Relaxed structures: Ge2C3

Biaxial strain was applied to Ge2C3 in the (0001) plane. Positive strain is tensile. The atoms and the rest of the lattice relaxed, so that the only stress is the imposed one.

Ge2C3 (R3m), -0.75% biaxial strain in the (0001) plane, relaxed in r2SCAN+rVV10 (VASP):
{"group": "R3m", "cell": {"a": 2.851, "c": 46.768}, "sites": [["C", "3a", 0, 0, 0.0181], ["C", "3a", 0, 0, 0.4119], ["C", "3a", 0, 0, 0.4438], ["C", "3a", 0, 0, 0.6747], ["C", "3a", 0, 0, 0.7891], ["C", "3a", 0, 0, 0.8206], ["Ge", "3a", 0, 0, 0.0604], ["Ge", "3a", 0, 0, 0.1739], ["Ge", "3a", 0, 0, 0.2274], ["Ge", "3a", 0, 0, 0.63]]}

Ge2C3 (R3m), -0.75% biaxial strain in the (0001) plane, relaxed in rev-vdW-DF2 (VASP):
{"group": "R3m", "cell": {"a": 2.861, "c": 46.933}, "sites": [["C", "3a", 0, 0, 0.1795], ["C", "3a", 0, 0, 0.2109], ["C", "3a", 0, 0, 0.3254], ["C", "3a", 0, 0, 0.5562], ["C", "3a", 0, 0, 0.588], ["C", "3a", 0, 0, 0.9821], ["Ge", "3a", 0, 0, 0.3705], ["Ge", "3a", 0, 0, 0.7719], ["Ge", "3a", 0, 0, 0.8258], ["Ge", "3a", 0, 0, 0.9397]]}

Ge2C3 (R3m), -1.5% biaxial strain in the (0001) plane, relaxed in r2SCAN+rVV10 (VASP):
{"group": "R3m", "cell": {"a": 2.83, "c": 46.742}, "sites": [["C", "3a", 0, 0, 0.1793], ["C", "3a", 0, 0, 0.2108], ["C", "3a", 0, 0, 0.3255], ["C", "3a", 0, 0, 0.5561], ["C", "3a", 0, 0, 0.588], ["C", "3a", 0, 0, 0.9821], ["Ge", "3a", 0, 0, 0.3704], ["Ge", "3a", 0, 0, 0.7722], ["Ge", "3a", 0, 0, 0.8257], ["Ge", "3a", 0, 0, 0.9398]]}

Ge2C3 (R3m), -1.5% biaxial strain in the (0001) plane, relaxed in rev-vdW-DF2 (VASP):
{"group": "R3m", "cell": {"a": 2.839, "c": 46.904}, "sites": [["C", "3a", 0, 0, 0.0176], ["C", "3a", 0, 0, 0.4121], ["C", "3a", 0, 0, 0.4438], ["C", "3a", 0, 0, 0.6744], ["C", "3a", 0, 0, 0.7891], ["C", "3a", 0, 0, 0.8205], ["Ge", "3a", 0, 0, 0.0601], ["Ge", "3a", 0, 0, 0.1746], ["Ge", "3a", 0, 0, 0.2285], ["Ge", "3a", 0, 0, 0.6292]]}

Ge2C3 (R3m), -2.25% biaxial strain in the (0001) plane, relaxed in r2SCAN+rVV10 (VASP):
{"group": "R3m", "cell": {"a": 2.808, "c": 46.684}, "sites": [["C", "3a", 0, 0, 0.1793], ["C", "3a", 0, 0, 0.2108], ["C", "3a", 0, 0, 0.3258], ["C", "3a", 0, 0, 0.5561], ["C", "3a", 0, 0, 0.5879], ["C", "3a", 0, 0, 0.9824], ["Ge", "3a", 0, 0, 0.3708], ["Ge", "3a", 0, 0, 0.7718], ["Ge", "3a", 0, 0, 0.8253], ["Ge", "3a", 0, 0, 0.94]]}

Ge2C3 (R3m), -2.25% biaxial strain in the (0001) plane, relaxed in rev-vdW-DF2 (VASP):
{"group": "R3m", "cell": {"a": 2.817, "c": 46.849}, "sites": [["C", "3a", 0, 0, 0.1794], ["C", "3a", 0, 0, 0.2108], ["C", "3a", 0, 0, 0.3259], ["C", "3a", 0, 0, 0.5561], ["C", "3a", 0, 0, 0.5878], ["C", "3a", 0, 0, 0.9827], ["Ge", "3a", 0, 0, 0.3712], ["Ge", "3a", 0, 0, 0.771], ["Ge", "3a", 0, 0, 0.825], ["Ge", "3a", 0, 0, 0.9401]]}

Ge2C3 (R3m), -2.25% biaxial strain in the (0001) plane, other dimensions held, relaxed in r2SCAN+rVV10 (VASP):
{"group": "R3m", "cell": {"a": 2.808, "c": 46.777}, "sites": [["C", "3a", 0, 0, 0.1794], ["C", "3a", 0, 0, 0.2108], ["C", "3a", 0, 0, 0.3256], ["C", "3a", 0, 0, 0.5561], ["C", "3a", 0, 0, 0.5879], ["C", "3a", 0, 0, 0.9823], ["Ge", "3a", 0, 0, 0.3706], ["Ge", "3a", 0, 0, 0.772], ["Ge", "3a", 0, 0, 0.8255], ["Ge", "3a", 0, 0, 0.9399]]}

Ge2C3 (R3m), -2.25% biaxial strain in the (0001) plane, other dimensions held, relaxed in rev-vdW-DF2 (VASP):
{"group": "R3m", "cell": {"a": 2.817, "c": 46.922}, "sites": [["C", "3a", 0, 0, 0.1795], ["C", "3a", 0, 0, 0.2108], ["C", "3a", 0, 0, 0.3257], ["C", "3a", 0, 0, 0.5561], ["C", "3a", 0, 0, 0.5878], ["C", "3a", 0, 0, 0.9826], ["Ge", "3a", 0, 0, 0.371], ["Ge", "3a", 0, 0, 0.7712], ["Ge", "3a", 0, 0, 0.8251], ["Ge", "3a", 0, 0, 0.9401]]}
